Relaxed structures: AgCuPdSn

Biaxial strain was applied to AgCuPdSn in the (100) plane. Positive strain is tensile. Indices refer to the conventional cell of the ordered crystal (Pm). The atoms and the rest of the lattice relaxed, so that the only stress is the imposed one.

AgCuPdSn (Pm), relaxed in r2SCAN (VASP):
{"group": "Pm", "cell": {"a": 5.034, "b": 4.52, "c": 5.737, "beta": 90.23}, "sites": [["Ag", "1a", 0.1644, 0, 0.265], ["Ag", "1b", 0.8312, 0.5, 0.2467], ["Cu", "1a", 0.1492, 0, 0.7542], ["Cu", "1a", 0.674, 0, 0.4949], ["Pd", "1b", 0.3346, 0.5, 0.0008], ["Pd", "1b", 0.8437, 0.5, 0.7392], ["Sn", "1a", 0.6595, 0, 0.9723], ["Sn", "1b", 0.3433, 0.5, 0.5269]]}

AgCuPdSn (Pm), -2.4% biaxial strain in the (100) plane, relaxed in r2SCAN (VASP):
{"group": "Pm", "cell": {"a": 5.201, "b": 4.412, "c": 5.601, "beta": 90.34}, "sites": [["Ag", "1a", 0.1588, 0, 0.7238], ["Ag", "1b", 0.8331, 0.5, 0.7634], ["Cu", "1a", 0.1445, 0, 0.2318], ["Cu", "1a", 0.675, 0, 0.5164], ["Pd", "1b", 0.3331, 0.5, 0.9935], ["Pd", "1b", 0.8504, 0.5, 0.2685], ["Sn", "1a", 0.6511, 0, 0.0321], ["Sn", "1b", 0.3541, 0.5, 0.4704]]}

AgCuPdSn (Pm), -2.4% biaxial strain in the (100) plane, relaxed in PBEsol (VASP):
{"group": "Pm", "cell": {"a": 5.163, "b": 4.379, "c": 5.534, "beta": 90.2}, "sites": [["Ag", "1a", 0.1585, 0, 0.7244], ["Ag", "1b", 0.834, 0.5, 0.7635], ["Cu", "1a", 0.1441, 0, 0.2315], ["Cu", "1a", 0.6765, 0, 0.5171], ["Pd", "1b", 0.3322, 0.5, 0.9928], ["Pd", "1b", 0.8505, 0.5, 0.2675], ["Sn", "1a", 0.6499, 0, 0.0301], ["Sn", "1b", 0.3542, 0.5, 0.4732]]}

AgCuPdSn (Pm), -1.2% biaxial strain in the (100) plane, relaxed in r2SCAN (VASP):
{"group": "Pm", "cell": {"a": 5.112, "b": 4.466, "c": 5.669, "beta": 90.0}, "sites": [["Ag", "1a", 0.1617, 0, 0.7307], ["Ag", "1b", 0.8325, 0.5, 0.757], ["Cu", "1a", 0.1472, 0, 0.2401], ["Cu", "1a", 0.6724, 0, 0.5106], ["Pd", "1b", 0.3347, 0.5, 0.9969], ["Pd", "1b", 0.8468, 0.5, 0.2634], ["Sn", "1a", 0.6564, 0, 0.0291], ["Sn", "1b", 0.3481, 0.5, 0.4722]]}

AgCuPdSn (Pm), -1.2% biaxial strain in the (100) plane, relaxed in PBEsol (VASP):
{"group": "Pm", "cell": {"a": 5.076, "b": 4.433, "c": 5.601, "beta": 90.09}, "sites": [["Ag", "1a", 0.1615, 0, 0.2691], ["Ag", "1b", 0.8335, 0.5, 0.2424], ["Cu", "1a", 0.1464, 0, 0.7605], ["Cu", "1a", 0.6758, 0, 0.4889], ["Pd", "1b", 0.3333, 0.5, 0.0037], ["Pd", "1b", 0.8465, 0.5, 0.7373], ["Sn", "1a", 0.6543, 0, 0.9731], ["Sn", "1b", 0.3486, 0.5, 0.5251]]}

AgCuPdSn (Pm), +1.2% biaxial strain in the (100) plane, relaxed in r2SCAN (VASP):
{"group": "Pm", "cell": {"a": 4.955, "b": 4.574, "c": 5.807, "beta": 90.22}, "sites": [["Ag", "1a", 0.1672, 0, 0.263], ["Ag", "1b", 0.8295, 0.5, 0.2486], ["Cu", "1a", 0.1519, 0, 0.75], ["Cu", "1a", 0.6748, 0, 0.4998], ["Pd", "1b", 0.3337, 0.5, 0.999], ["Pd", "1b", 0.8407, 0.5, 0.7402], ["Sn", "1a", 0.6631, 0, 0.973], ["Sn", "1b", 0.3391, 0.5, 0.5264]]}

AgCuPdSn (Pm), +1.2% biaxial strain in the (100) plane, relaxed in PBEsol (VASP):
{"group": "Pm", "cell": {"a": 4.922, "b": 4.54, "c": 5.738, "beta": 90.25}, "sites": [["Ag", "1a", 0.1665, 0, 0.2629], ["Ag", "1b", 0.8305, 0.5, 0.2481], ["Cu", "1a", 0.1518, 0, 0.7512], ["Cu", "1a", 0.677, 0, 0.498], ["Pd", "1b", 0.3324, 0.5, 0.9999], ["Pd", "1b", 0.8408, 0.5, 0.741], ["Sn", "1a", 0.6611, 0, 0.9753], ["Sn", "1b", 0.3399, 0.5, 0.5236]]}

AgCuPdSn (Pm), +2.4% biaxial strain in the (100) plane, relaxed in r2SCAN (VASP):
{"group": "Pm", "cell": {"a": 4.879, "b": 4.629, "c": 5.876, "beta": 90.2}, "sites": [["Ag", "1a", 0.1693, 0, 0.2617], ["Ag", "1b", 0.8275, 0.5, 0.25], ["Cu", "1a", 0.1568, 0, 0.746], ["Cu", "1a", 0.6746, 0, 0.5055], ["Pd", "1b", 0.3322, 0.5, 0.9977], ["Pd", "1b", 0.8377, 0.5, 0.7404], ["Sn", "1a", 0.6669, 0, 0.9731], ["Sn", "1b", 0.3351, 0.5, 0.5256]]}

AgCuPdSn (Pm), +2.4% biaxial strain in the (100) plane, relaxed in PBEsol (VASP):
{"group": "Pm", "cell": {"a": 4.848, "b": 4.594, "c": 5.806, "beta": 90.21}, "sites": [["Ag", "1a", 0.1687, 0, 0.2616], ["Ag", "1b", 0.8286, 0.5, 0.2495], ["Cu", "1a", 0.1554, 0, 0.7478], ["Cu", "1a", 0.6775, 0, 0.5026], ["Pd", "1b", 0.3311, 0.5, 0.9988], ["Pd", "1b", 0.8381, 0.5, 0.7413], ["Sn", "1a", 0.6643, 0, 0.9754], ["Sn", "1b", 0.3362, 0.5, 0.5231]]}

AgCuPdSn (Pm), +2.4% biaxial strain in the (100) plane, other dimensions held, relaxed in r2SCAN (VASP):
{"group": "Pm", "cell": {"a": 5.032, "b": 4.629, "c": 5.876, "beta": 90.24}, "sites": [["Ag", "1a", 0.1676, 0, 0.2639], ["Ag", "1b", 0.8305, 0.5, 0.247], ["Cu", "1a", 0.1478, 0, 0.752], ["Cu", "1a", 0.6789, 0, 0.5006], ["Pd", "1b", 0.3346, 0.5, 0.9973], ["Pd", "1b", 0.8406, 0.5, 0.7392], ["Sn", "1a", 0.6605, 0, 0.9715], ["Sn", "1b", 0.3395, 0.5, 0.5285]]}

AgCuPdSn (Pm), +2.4% biaxial strain in the (100) plane, other dimensions held, relaxed in PBEsol (VASP):
{"group": "Pm", "cell": {"a": 4.999, "b": 4.594, "c": 5.806, "beta": 90.27}, "sites": [["Ag", "1a", 0.1675, 0, 0.2637], ["Ag", "1b", 0.8318, 0.5, 0.2465], ["Cu", "1a", 0.1468, 0, 0.753], ["Cu", "1a", 0.6819, 0, 0.4982], ["Pd", "1b", 0.333, 0.5, 0.9987], ["Pd", "1b", 0.8406, 0.5, 0.7403], ["Sn", "1a", 0.658, 0, 0.974], ["Sn", "1b", 0.3405, 0.5, 0.5255]]}
